Computed properties of Ca2IrPtN2 (Pmmm)

The starting structure is a calculated one from the Open Quantum Materials Database.

Our DFT code relaxed the cell in r2SCAN, with our DFT code's soft PAW datasets, plane waves to 500 eV, Gaussian smearing of 0.1 eV. A copy was also relaxed with PBEsol (our DFT code).

Computing times, on virtual CPUs of a shared AMD EPYC server
Method | k-points | One run
r2SCAN (our DFT code) | 10×10×5 | 50 s on 1 CPU
PBEsol (our DFT code) | 10×10×5 | 33 s on 1 CPU
revTPSS (VASP) | 10×10×5 | not given
mBEEF (VASP) | 10×10×5 | not given
HSE06 (our DFT code) | 8×8×4 | 73 s on 2 CPUs
One run is the wall time to compute the 6-atom cell from scratch, at fixed geometry with those k-points, plus any analysis of its bands, orbitals and charges, which differs between methods.

The plasma energy is the unscreened one, from the bands' slopes on the Fermi surface, which was sampled on a fine grid of its own, and not on the k-mesh. It is not the plasmon's energy, which is shifted by transitions between bands. Among metals that have been measured, Drude fits to optical data mostly come within 10% of such values for simple and noble metals. They are up to about 40% lower for transition metals and their compounds, and lower still for strongly correlated ones. The mean over directions is a root mean square. Spin-orbit coupling can matter with Ir and Pt: in tests on metals with 5d elements, it lowered the plasma energy by 5% typically and 17% at most. The resistivity is only the part that phonons cause in a perfect, ordered crystal, by the Boltzmann equation with harmonic phonons and no thermal expansion. In tests, half of 74 compounds measured 1.1 to 2 times r2SCAN's value, or 1.2 to 2.1 times PBEsol's, in part from their defects. A quarter measured more, carbides often several times as much, and a few about a third less than was computed. Spin-orbit coupling is left out, and can matter with Ir or Pt: in tests with Ta, W, Re, Ir and Pt, leaving it out put the resistivity 4 to 36% low. The mean over directions is the inverse of the mean conductivity, and is near a polycrystal's value.

The crystal is orthorhombic (Pmmm). Its primitive cell in extended XYZ format, in Å:
6
Lattice="3.7111 0 0 0 3.7817 0 0 0 7.1389" pbc="T T T"
N 1.856 0 0
N 0 1.891 3.569
Ca 0 0 1.795
Ca 0 0 5.344
Ir 1.856 1.891 3.569
Pt 1.856 1.891 0

Property | r2SCAN | PBEsol
Formation energy (eV/atom) | −0.808 | −0.733
Volume per atom (Å³) | 16.70 | 16.33
Resistivity from phonons at 300 K (mean over directions), in μΩ cm | 4.60 | 5.02
Drude plasma energy (mean over directions), in eV | 5.47 | 5.39

It has no band gap in r2SCAN. It has none in HSE06 either. With denser meshes of phonons and over the Fermi surface, r2SCAN gives a resistivity from phonons at 300 K (mean over directions) of 4.17 μΩ cm. Local-orbital LDA in the program SIESTA disagrees on the formation energy, giving −1.049 eV/atom.

At 0 K, r2SCAN finds no imaginary vibration in a supercell of 192 atoms, though the machine-learned potential SevenNet-l3i5 finds a vibration that is very soft or unstable.